TiRhCoCd (F-43m)

TiRhCoCd was built from TiRhCoIn (F-43m) by replacing In by Cd.

Method
Our DFT code relaxed the cell in PBEsol, with our DFT code's soft PAW datasets, plane waves to 420 eV, Gaussian smearing of 0.1 eV. That geometry also served for the hybrid HSE06 (our DFT code) and r2SCAN (VASP). A copy was also relaxed with the machine-learned potential PET-OMat-S.

Computing times, on virtual CPUs of a shared AMD EPYC server
Method | k-points | One run
PBEsol (our DFT code) | 8×8×6 | 53 s on 1 CPU
r2SCAN (VASP) | 8×8×6 | not given
HSE06 (our DFT code) | 7×7×5 | 94 s on 6 CPUs
HISS (our DFT code) | 7×7×5 | 1.7 min on 6 CPUs
RPA@PBEsol (VASP) | n/a | not given
PET-OMat-S | n/a | under 1 s on 1 CPU
PBEsol+DMFT (w2dynamics) | 16×16×16 | not given
One run is the wall time to compute the 8-atom cell from scratch, at fixed geometry with those k-points, plus any analysis of its bands, orbitals and charges, which differs between methods. The RPA's time for a cell covers about twenty starts of its program, on the primitive cell and several k-meshes, which count as one run. DMFT's k-points and times are for primitive cells, which can have fewer atoms, and one run covers its bands and all the iterations of its loop.

The properties listed below are for a state with no moment on Co. HSE06 tends to make a metal's bands too wide and its moments too large, so a GGA is often nearer to measurement. The density of states is a broadened average over interpolated bands, and can be 20% or more from the value at the Fermi level itself.

Structure
Cubic, F-43m (No. 216), with a = 6.095 Å
Ti 4a (0, 0, 0)
Co 4d (1/4, 1/4, 3/4)
Rh 4c (1/4, 1/4, 1/4)
Cd 4b (0, 0, 1/2)

Properties
Property | Method and value
Formation energy (eV/atom) | PBEsol gives −0.298, PET-OMat-S gives −0.262
Volume per atom (Å³) | PBEsol gives 14.15, PET-OMat-S gives 14.82
Bulk modulus (GPa) | PET-OMat-S gives 167
Density of states within 0.4 eV of E_F (states/eV per atom) | PBEsol gives 0.47, HSE06 gives 0.19, r2SCAN gives 0.39

It has no band gap in PBEsol, and the states at the Fermi level are mainly Co d and Ti d. It has none in HSE06 or HISS either. Dynamical mean-field theory (PBEsol+DMFT in w2dynamics; U = 7.3 eV and J = 0.88 eV on Co d; U = 4.5 eV and J = 0.67 eV on Rh d; U = 3.7 eV and J = 0.57 eV on Ti d) describes the paramagnet at 600 K. Such results depend on U and J. The paramagnet is a Fermi liquid. It has a mass enhancement of 1.3 and no large unscreened d moment.

Stability
At 0 K, PET-OMat-S finds no imaginary vibration in a supercell of 64 atoms. The RPA's numerical error is about 5 meV per atom in a crystal with a clear gap and 15 in one without (40 in a magnetic metal), or at times three times that, so it doesn't resolve smaller differences. Its formation energies count from magnetic elements whose own energies can be 0.1 to 0.2 eV per atom off. In RPA@PBEsol (VASP), at the PBEsol geometry and so with some strain energy, this crystal's formation energy from the elements is −0.302 eV/atom.